Relaxed structures from a DFT study of P on Sn's site in SnO2 (P42/mnm)

They can include metastable forms, forms that only their symmetry keeps from distorting, and reference structures, such as a clean host or a free molecule. Many lattices were held, and may come from another functional.

A supercell with the defect (48 O, 1 P and 23 Sn atoms, charge +1), relaxed in r2SCAN:
72
Lattice="9.5296 0 0 0 9.5296 0 0 0 9.6208" pbc="T T T"
P 0 0 0
Sn 4.765 0 0
O 1.28 1.28 0
O 6.191 1.476 0
O 3.247 3.247 0
O 8.053 3.338 0
Sn 0 4.765 0
Sn 4.765 4.765 0
O 1.476 6.191 0
O 6.283 6.282 0
O 3.338 8.053 0
O 8.249 8.249 0
O 8.698 0.831 1.325
O 0.831 8.699 1.324
O 3.815 0.906 1.597
Sn 2.331 2.331 1.591
Sn 7.166 2.363 1.572
O 0.906 3.815 1.597
O 5.694 3.836 1.594
O 3.836 5.693 1.594
O 8.623 5.715 1.597
Sn 2.363 7.166 1.571
Sn 7.199 7.198 1.591
O 5.715 8.623 1.597
Sn -0.001 0 3.15
Sn 4.765 0 3.199
O 1.435 1.435 3.205
O 6.283 1.413 3.179
O 8.116 3.246 3.179
O 3.293 3.293 3.187
Sn 0 4.765 3.199
Sn 4.765 4.765 3.197
O 6.237 6.237 3.187
O 1.413 6.283 3.178
O 3.246 8.116 3.178
O 8.094 8.094 3.205
O 3.86 0.94 4.811
O 8.618 0.912 4.811
Sn 2.392 2.393 4.81
Sn 7.164 2.366 4.811
O 5.7 3.83 4.811
O 0.94 3.86 4.81
O 3.83 5.699 4.81
O 8.589 5.669 4.811
Sn 7.137 7.137 4.811
Sn 2.366 7.164 4.81
O 0.912 8.618 4.81
O 5.669 8.589 4.811
Sn 4.765 0 6.422
O 1.436 1.435 6.416
O 6.283 1.413 6.443
O 8.116 3.246 6.443
O 3.292 3.293 6.434
Sn 0 4.765 6.422
Sn 4.765 4.765 6.424
O 6.237 6.237 6.434
O 1.413 6.283 6.442
O 3.246 8.116 6.443
O 8.094 8.094 6.416
Sn 0 -0.001 6.471
O 3.815 0.906 8.024
Sn 2.331 2.331 8.03
Sn 7.166 2.363 8.05
O 0.906 3.815 8.024
O 5.694 3.836 8.027
O 3.836 5.693 8.027
O 8.623 5.715 8.024
Sn 2.363 7.166 8.049
Sn 7.198 7.198 8.03
O 5.715 8.623 8.024
O 8.699 0.83 8.297
O 0.832 8.698 8.296

A supercell with the defect (128 O, 1 P and 63 Sn atoms, charge +1), relaxed in r2SCAN:
192
Lattice="-9.5296 -9.5296 0 9.5296 -9.5296 0 0 -9.5296 12.8278" pbc="T T T"
O -1.473 -15.721 0
Sn 0 -14.28 0
O -3.305 -12.835 0
O 1.46 -12.837 0
O -6.191 -11.003 0
O -1.458 -10.987 0
O 3.307 -10.989 0
Sn -4.751 -9.53 0
Sn 0 -9.53 0
Sn 4.751 -9.529 0
O -8.246 -8.246 0
O -3.307 -8.07 0
O 1.458 -8.073 0
O 6.191 -8.057 0
O -6.276 -6.276 0
O -1.46 -6.222 0
O 3.305 -6.224 0
Sn -4.765 -4.765 0
Sn 0.001 -4.779 0
Sn 4.765 -4.765 0
O -3.253 -3.253 0
O 1.473 -3.339 0
O -1.283 -1.283 0
P 0 0 0
O -0.831 -18.228 1.31
O -8.698 -10.361 1.311
Sn -2.37 -16.689 1.567
Sn 2.335 -16.724 1.586
O -3.834 -15.226 1.603
O 0.913 -15.242 1.587
O -5.696 -13.363 1.603
O -0.919 -13.368 1.609
O 3.843 -13.372 1.59
Sn -7.159 -11.899 1.567
Sn -2.381 -11.91 1.606
Sn 2.379 -11.909 1.606
Sn 7.195 -11.864 1.586
O 0.924 -10.453 1.61
O -3.838 -10.449 1.609
O 5.713 -10.442 1.587
O -5.713 -8.617 1.587
O -0.924 -8.605 1.61
O 3.838 -8.61 1.609
Sn -2.379 -7.15 1.606
Sn 2.381 -7.149 1.606
O -3.843 -5.687 1.59
O 0.919 -5.692 1.609
O -0.912 -3.817 1.587
Sn 0 -19.059 3.111
O -3.245 -17.649 3.166
O 1.435 -17.624 3.186
O -1.411 -15.814 3.166
O 3.292 -15.767 3.183
Sn -4.765 -14.294 3.196
Sn 0.007 -14.301 3.201
Sn 4.765 -14.294 3.204
O -8.118 -12.775 3.166
O -3.307 -12.837 3.206
O 1.464 -12.844 3.208
O 6.237 -12.822 3.183
O -1.457 -10.986 3.213
O 3.314 -10.994 3.208
O 8.095 -10.965 3.186
O -6.284 -10.94 3.166
Sn -4.771 -9.522 3.201
Sn 0 -9.529 3.222
Sn 4.771 -9.537 3.201
O -3.314 -8.065 3.208
O 1.457 -8.073 3.213
O -1.464 -6.215 3.208
O 3.307 -6.222 3.206
Sn -0.007 -4.758 3.201
O 0.917 -19.976 4.75
O -0.917 -18.142 4.75
O 3.835 -18.133 4.806
Sn -2.373 -16.687 4.793
Sn 2.387 -16.672 4.803
O -3.832 -15.227 4.795
O 0.926 -15.225 4.806
O 5.688 -15.218 4.811
O -5.697 -13.362 4.795
O -0.932 -13.385 4.803
O 3.841 -13.37 4.811
O 8.604 -13.364 4.806
Sn -7.156 -11.902 4.793
Sn -2.382 -11.911 4.812
Sn 2.381 -11.911 4.818
Sn 7.142 -11.917 4.803
O -3.856 -10.462 4.803
O 0.924 -10.453 4.833
O 5.695 -10.456 4.806
O -0.924 -8.605 4.833
O 3.856 -8.597 4.803
Sn -2.381 -7.148 4.818
Sn 2.382 -7.148 4.812
O 0.932 -5.674 4.803
O 1.452 -22.36 6.402
O -1.459 -20.518 6.401
O 3.301 -20.511 6.402
Sn 0 -19.06 6.375
O -3.3 -17.608 6.402
O 1.459 -17.601 6.402
O -1.452 -15.758 6.402
O -6.221 -15.75 6.413
O 3.309 -15.75 6.415
Sn -4.764 -14.295 6.405
Sn 0 -14.294 6.414
Sn 4.765 -14.294 6.423
O -3.309 -12.839 6.412
O 1.452 -12.83 6.426
O 6.221 -12.839 6.415
O -1.459 -10.988 6.426
O 3.3 -10.981 6.426
Sn -4.765 -9.53 6.414
Sn 4.765 -9.53 6.414
O -3.301 -8.078 6.426
O 1.459 -8.071 6.426
O -1.452 -6.229 6.426
Sn 0 -4.765 6.414
Sn 0 -9.529 6.453
O -0.932 -22.915 8.025
Sn -2.382 -21.441 8.016
Sn 2.381 -21.441 8.01
O -3.856 -19.992 8.025
O 0.924 -19.983 7.995
O -5.695 -18.133 8.022
O -0.924 -18.135 7.995
O 3.856 -18.127 8.025
Sn -7.142 -16.672 8.025
Sn -2.381 -16.678 8.01
Sn 2.382 -16.677 8.016
Sn 7.156 -16.686 8.035
O -8.604 -15.225 8.022
O -3.841 -15.218 8.017
O 0.932 -15.203 8.025
O 5.697 -15.227 8.033
O -5.688 -13.371 8.017
O -0.926 -13.364 8.022
O 3.832 -13.361 8.033
Sn -2.387 -11.917 8.025
Sn 2.373 -11.902 8.035
O -3.835 -10.456 8.022
O 0.917 -10.447 8.078
O -0.917 -8.612 8.078
Sn 0.007 -23.83 9.626
O -3.307 -22.366 9.622
O 1.464 -22.374 9.62
O -1.457 -20.516 9.615
O 3.314 -20.523 9.62
Sn -4.771 -19.052 9.626
Sn 0 -19.059 9.605
Sn 4.771 -19.067 9.626
O -8.095 -17.624 9.642
O -3.314 -17.595 9.619
O 1.457 -17.603 9.615
O -6.237 -15.767 9.645
O 3.307 -15.752 9.622
O -1.464 -15.745 9.619
Sn -4.765 -14.294 9.624
Sn -0.007 -14.288 9.626
Sn 4.765 -14.294 9.632
O -3.292 -12.822 9.644
O -1.435 -10.964 9.642
O 6.284 -17.648 9.662
O 8.118 -15.814 9.662
O 1.411 -12.775 9.662
O 3.245 -10.94 9.662
Sn 0 -9.529 9.717
O 0.912 -24.772 11.241
O -0.919 -22.897 11.219
O 3.843 -22.902 11.237
Sn -2.381 -21.44 11.222
Sn 2.379 -21.438 11.222
O -3.838 -19.979 11.219
O 0.924 -19.983 11.218
O 5.713 -19.972 11.241
O -5.713 -18.146 11.241
O -0.924 -18.135 11.218
O 3.838 -18.14 11.219
Sn -7.195 -16.724 11.241
Sn -2.379 -16.68 11.222
Sn 2.381 -16.678 11.222
O -3.843 -15.217 11.237
O 0.919 -15.221 11.219
O 5.696 -15.226 11.225
O 3.834 -13.363 11.225
O -0.912 -13.346 11.24
Sn -2.335 -11.864 11.241
Sn 7.159 -16.689 11.261
Sn 2.37 -11.899 11.261
O 8.698 -18.227 11.517
O 0.831 -10.361 11.517

A supercell with the defect (48 O, 1 P and 23 Sn atoms, charge +1), relaxed in HSE06:
72
Lattice="9.5124 0 0 0 9.5124 0 0 0 9.5805" pbc="T T T"
P 0 0 0
Sn 4.756 0 0
O 1.274 1.274 0
O 6.182 1.475 0
O 3.236 3.236 0
O 8.038 3.33 0
Sn 0 4.756 0
Sn 4.756 4.756 0
O 1.475 6.182 0
O 6.277 6.277 0
O 3.331 8.038 0
O 8.238 8.238 0
O 8.685 0.828 1.317
O 0.827 8.686 1.316
O 3.807 0.903 1.59
Sn 2.324 2.324 1.584
Sn 7.152 2.36 1.565
O 0.902 3.807 1.591
O 5.681 3.831 1.586
O 3.832 5.681 1.586
O 8.61 5.705 1.59
Sn 2.361 7.152 1.564
Sn 7.188 7.188 1.584
O 5.705 8.61 1.591
Sn -0.001 0.001 3.135
Sn 4.756 0 3.186
O 1.432 1.432 3.191
O 6.27 1.415 3.165
O 8.097 3.242 3.165
O 3.285 3.285 3.174
Sn 0 4.756 3.186
Sn 4.756 4.756 3.184
O 6.227 6.227 3.174
O 1.415 6.27 3.164
O 3.242 8.097 3.164
O 8.08 8.08 3.191
O 3.852 0.935 4.79
O 8.603 0.91 4.791
Sn 2.389 2.389 4.79
Sn 7.151 2.361 4.791
O 5.688 3.824 4.79
O 0.935 3.852 4.79
O 3.824 5.688 4.79
O 8.577 5.661 4.79
Sn 7.124 7.124 4.79
Sn 2.362 7.151 4.79
O 0.91 8.603 4.79
O 5.661 8.577 4.79
Sn 0.001 -0.001 6.445
Sn 4.756 0 6.395
O 1.433 1.432 6.389
O 6.27 1.415 6.417
O 8.097 3.242 6.417
O 3.285 3.285 6.407
Sn 0 4.756 6.395
Sn 4.756 4.756 6.396
O 6.228 6.227 6.407
O 1.415 6.27 6.416
O 3.242 8.097 6.416
O 8.08 8.08 6.389
O 3.807 0.902 7.99
Sn 2.324 2.324 7.996
Sn 7.152 2.36 8.016
O 0.903 3.807 7.99
O 5.681 3.831 7.995
O 3.831 5.681 7.994
O 8.61 5.705 7.99
Sn 2.36 7.152 8.016
Sn 7.188 7.188 7.996
O 5.705 8.61 7.99
O 8.686 0.826 8.265
O 0.828 8.685 8.264

A supercell with the defect (48 O, 1 P and 23 Sn atoms, charge +1), relaxed in PBEsol:
72
Lattice="9.5435 0 0 0 9.5435 0 0 0 9.6478" pbc="T T T"
P 0 0 0
Sn 4.772 0 0
O 1.284 1.284 0
O 6.198 1.484 0
O 3.249 3.249 0
O 8.059 3.345 0
Sn 0 4.772 0
Sn 4.772 4.772 0
O 1.484 6.198 0
O 6.295 6.295 0
O 3.345 8.059 0
O 8.26 8.26 0
O 8.711 0.833 1.329
O 0.831 8.713 1.326
O 3.821 0.905 1.602
Sn 2.333 2.333 1.595
Sn 7.177 2.367 1.577
O 0.905 3.821 1.601
O 5.7 3.843 1.599
O 3.844 5.7 1.598
O 8.639 5.722 1.602
Sn 2.367 7.177 1.576
Sn 7.211 7.211 1.595
O 5.722 8.639 1.601
Sn -0.001 0.001 3.158
Sn 4.772 0 3.208
O 1.439 1.439 3.215
O 6.297 1.415 3.188
O 8.129 3.247 3.188
O 3.295 3.295 3.194
Sn 0 4.772 3.208
Sn 4.772 4.772 3.206
O 6.249 6.249 3.194
O 1.415 6.297 3.187
O 3.247 8.129 3.187
O 8.104 8.104 3.215
O 3.87 0.942 4.824
O 8.633 0.911 4.825
Sn 2.398 2.398 4.824
Sn 7.175 2.368 4.824
O 5.706 3.838 4.824
O 0.942 3.87 4.824
O 3.838 5.706 4.824
O 8.601 5.673 4.824
Sn 7.146 7.146 4.824
Sn 2.368 7.175 4.824
O 0.911 8.633 4.823
O 5.673 8.601 4.824
Sn 4.772 0 6.44
O 1.439 1.439 6.433
Sn 0 4.772 6.44
Sn 4.772 4.772 6.442
O 8.104 8.104 6.433
O 6.297 1.415 6.461
O 8.129 3.247 6.461
O 3.295 3.295 6.454
O 6.249 6.249 6.454
O 1.415 6.297 6.46
O 3.247 8.129 6.46
Sn 0.001 9.543 6.49
O 3.821 0.904 8.046
O 0.905 3.821 8.046
O 5.7 3.844 8.049
O 3.843 5.7 8.049
O 8.639 5.722 8.046
O 5.722 8.639 8.046
Sn 2.333 2.333 8.053
Sn 7.177 2.367 8.072
Sn 2.367 7.177 8.071
Sn 7.211 7.211 8.053
O 8.713 0.831 8.322
O 0.833 8.711 8.319
